Relaxed structures: Mg2SeTe

One point defect at a time was put into Mg2SeTe: Mg vacancy; Se vacancy; Mg interstitial. The perfect cell has 52 atoms. Its lattice was held, and the atoms relaxed.

A neutral Mg vacancy in Mg2SeTe (R-3m), 52-atom cell, relaxed in r2SCAN:
{"group": "R3", "cell": {"a": 14.57, "c": 19.817}, "sites": [["Mg", "3a", 0, 0, 0.7576], ["Mg", "9b", 0.0259, 0.4376, 0.4235], ["Mg", "9b", 0.0322, 0.4385, 0.909], ["Mg", "9b", 0.0501, 0.8753, 0.0938], ["Mg", "9b", 0.0511, 0.8702, 0.5773], ["Mg", "9b", 0.1009, 0.7463, 0.4231], ["Mg", "9b", 0.1079, 0.7437, 0.9086], ["Mg", "9b", 0.1793, 0.0507, 0.4237], ["Mg", "9b", 0.1794, 0.0516, 0.9098], ["Se", "3a", 0, 0, 0.5021], ["Se", "9b", 0.0263, 0.4379, 0.1676], ["Se", "9b", 0.0489, 0.8713, 0.8331], ["Se", "9b", 0.1042, 0.7463, 0.1671], ["Se", "9b", 0.1896, 0.0548, 0.1627], ["Te", "3a", 0, 0, 0.0002], ["Te", "9b", 0.026, 0.4362, 0.6663], ["Te", "9b", 0.0503, 0.874, 0.3342], ["Te", "9b", 0.0988, 0.739, 0.6655], ["Te", "9b", 0.1809, 0.0512, 0.6667]]}

A neutral Mg vacancy in Mg2SeTe (R-3m), 52-atom cell, relaxed in PBEsol:
{"group": "R3", "cell": {"a": 14.488, "c": 19.697}, "sites": [["Mg", "3a", 0, 0, 0.7573], ["Mg", "9b", 0.0257, 0.4376, 0.4237], ["Mg", "9b", 0.0316, 0.4382, 0.9092], ["Mg", "9b", 0.0502, 0.8751, 0.0939], ["Mg", "9b", 0.0513, 0.8704, 0.5773], ["Mg", "9b", 0.1005, 0.7471, 0.4227], ["Mg", "9b", 0.1072, 0.7436, 0.9084], ["Mg", "9b", 0.1791, 0.0506, 0.424], ["Mg", "9b", 0.1793, 0.051, 0.9094], ["Se", "3a", 0, 0, 0.5021], ["Se", "9b", 0.0263, 0.4373, 0.1677], ["Se", "9b", 0.0486, 0.8707, 0.8329], ["Se", "9b", 0.1043, 0.7459, 0.1672], ["Se", "9b", 0.1889, 0.0546, 0.1632], ["Te", "3a", 0, 0, 0.9999], ["Te", "9b", 0.0264, 0.4368, 0.6666], ["Te", "9b", 0.0499, 0.8747, 0.3337], ["Te", "9b", 0.0993, 0.7388, 0.6656], ["Te", "9b", 0.1811, 0.0514, 0.6667]]}

A neutral Se vacancy in Mg2SeTe (R-3m), 52-atom cell, relaxed in r2SCAN:
{"group": "R-3", "cell": {"a": 14.57, "c": 19.817}, "sites": [["Mg", "6c", 0, 0, 0.2548], ["Mg", "18f", 0.026, 0.4366, 0.9217], ["Mg", "18f", 0.0266, 0.4363, 0.4115], ["Mg", "18f", 0.051, 0.8716, 0.5887], ["Mg", "18f", 0.0513, 0.8721, 0.0759], ["Se", "18f", 0.0252, 0.4357, 0.6663], ["Se", "18f", 0.0513, 0.8721, 0.3327], ["Te", "3b", 0, 0, 0.5], ["Te", "18f", 0.0256, 0.4357, 0.167], ["Te", "18f", 0.051, 0.8725, 0.8358]]}

A neutral Se vacancy in Mg2SeTe (R-3m), 52-atom cell, relaxed in PBEsol:
{"group": "R-3", "cell": {"a": 14.488, "c": 19.697}, "sites": [["Mg", "6c", 0, 0, 0.2548], ["Mg", "18f", 0.0261, 0.4368, 0.9219], ["Mg", "18f", 0.0267, 0.4366, 0.4114], ["Mg", "18f", 0.0513, 0.8724, 0.5892], ["Mg", "18f", 0.0523, 0.8697, 0.0771], ["Se", "18f", 0.0255, 0.4359, 0.6663], ["Se", "18f", 0.0513, 0.8721, 0.3326], ["Te", "3b", 0, 0, 0.5], ["Te", "18f", 0.0265, 0.4358, 0.1666], ["Te", "18f", 0.0509, 0.8726, 0.8362]]}

A neutral Mg interstitial in Mg2SeTe (R-3m), 52-atom cell, spin-polarized, relaxed in r2SCAN:
{"group": "R3", "cell": {"a": 14.57, "c": 19.817}, "sites": [["Mg", "3a", 0, 0, 0.2917], ["Mg", "3a", 0, 0, 0.7691], ["Mg", "3a", 0, 0, 0.9207], ["Mg", "9b", 0.0259, 0.4333, 0.4499], ["Mg", "9b", 0.028, 0.4393, 0.9589], ["Mg", "9b", 0.0486, 0.8696, 0.6265], ["Mg", "9b", 0.052, 0.8704, 0.1171], ["Mg", "9b", 0.1039, 0.7417, 0.9621], ["Mg", "9b", 0.1051, 0.7482, 0.4481], ["Mg", "9b", 0.1768, 0.0538, 0.4494], ["Mg", "9b", 0.1822, 0.4547, 0.6336], ["Se", "3a", 0, 0, 0.046], ["Se", "9b", 0.0214, 0.4332, 0.7065], ["Se", "9b", 0.0513, 0.8725, 0.3713], ["Se", "9b", 0.0989, 0.7434, 0.7065], ["Se", "9b", 0.1804, 0.0505, 0.7033], ["Te", "3a", 0, 0, 0.539], ["Te", "9b", 0.0311, 0.4378, 0.203], ["Te", "9b", 0.0533, 0.8656, 0.8703], ["Te", "9b", 0.1013, 0.7425, 0.2044], ["Te", "9b", 0.18, 0.0515, 0.2049]]}

A neutral Mg interstitial in Mg2SeTe (R-3m), 52-atom cell, spin-polarized, relaxed in PBEsol (doubtful):
{"group": "R3", "cell": {"a": 14.488, "c": 19.697}, "sites": [["Mg", "3a", 0, 0, 0.2915], ["Mg", "3a", 0, 0, 0.7691], ["Mg", "3a", 0, 0, 0.9191], ["Mg", "9b", 0.0256, 0.4327, 0.4494], ["Mg", "9b", 0.0283, 0.439, 0.9588], ["Mg", "9b", 0.049, 0.8694, 0.6271], ["Mg", "9b", 0.0524, 0.87, 0.1167], ["Mg", "9b", 0.1042, 0.7409, 0.9628], ["Mg", "9b", 0.1058, 0.7492, 0.4479], ["Mg", "9b", 0.1764, 0.0542, 0.4496], ["Mg", "9b", 0.1834, 0.4562, 0.6335], ["Se", "3a", 0, 0, 0.045], ["Se", "9b", 0.021, 0.4339, 0.7065], ["Se", "9b", 0.0523, 0.8738, 0.3713], ["Se", "9b", 0.0983, 0.7432, 0.707], ["Se", "9b", 0.181, 0.0501, 0.7034], ["Te", "3a", 0, 0, 0.54], ["Te", "9b", 0.0315, 0.4377, 0.2031], ["Te", "9b", 0.0537, 0.8645, 0.8708], ["Te", "9b", 0.1009, 0.742, 0.2045], ["Te", "9b", 0.1799, 0.0517, 0.2042]]}
